Crystal record: Ag5InSb (P4/mmm)

Ag5InSb was built from Pd5InSb (P4/mmm) by replacing Pd by Ag.

Structure relaxed by r2SCAN in a DFT program. Relaxed separately: PBEsol, the machine-learned potential PET-OMat-S and r2SCAN+rVV10.

Computing times, on virtual CPUs of a shared AMD EPYC server
Method | k-points | One run
r2SCAN | 10×10×5 | 75 s on 1 CPU
PBEsol | 10×10×5 | 47 s on 1 CPU
r2SCAN+rVV10 | 10×10×5 | 43 s on 1 CPU
PET-OMat-S | n/a | under 1 s on 1 CPU
One run is the wall time to compute the 7-atom cell from scratch, at fixed geometry with those k-points, plus any analysis of its bands, orbitals and charges, which differs between methods.

The density of states is a broadened average over interpolated bands, and can be 20% or more from the value at the Fermi level itself.

The crystal is tetragonal (P4/mmm). Its primitive cell in extended XYZ format, in Å:
7
Lattice="4.2898 0 0 0 4.2898 0 0 0 7.7775" pbc="T T T"
Ag 0 0 0
Ag 0 2.145 2.001
Ag 0 2.145 5.776
Ag 2.145 0 2.001
Ag 2.145 0 5.776
In 2.145 2.145 0
Sb 0 0 3.889

Property | r2SCAN | PBEsol | PET-OMat-S | r2SCAN+rVV10
Formation energy (eV/atom) | 0.050 | 0.041 | 0.035 | 0.056
Volume per atom (Å³) | 20.45 | 19.71 | 21.10 | 20.03
Bulk modulus (GPa) | n/a | 84 | 66 | n/a
Density of states at E_F (states/eV per atom) | 0.31 | 0.31 | n/a | 0.31
Highest phonon at Γ (cm⁻¹) | n/a | 156 | 134 | n/a

It has no band gap in r2SCAN, and the states at the Fermi level are mainly Sb p and In p. The hybrid HSE06 in a DFT program has no result, as it relaxes the crystal to another structure.

At 0 K, PET-OMat-S finds no imaginary vibration in a supercell of 28 atoms. In r2SCAN it is unstable against its elements.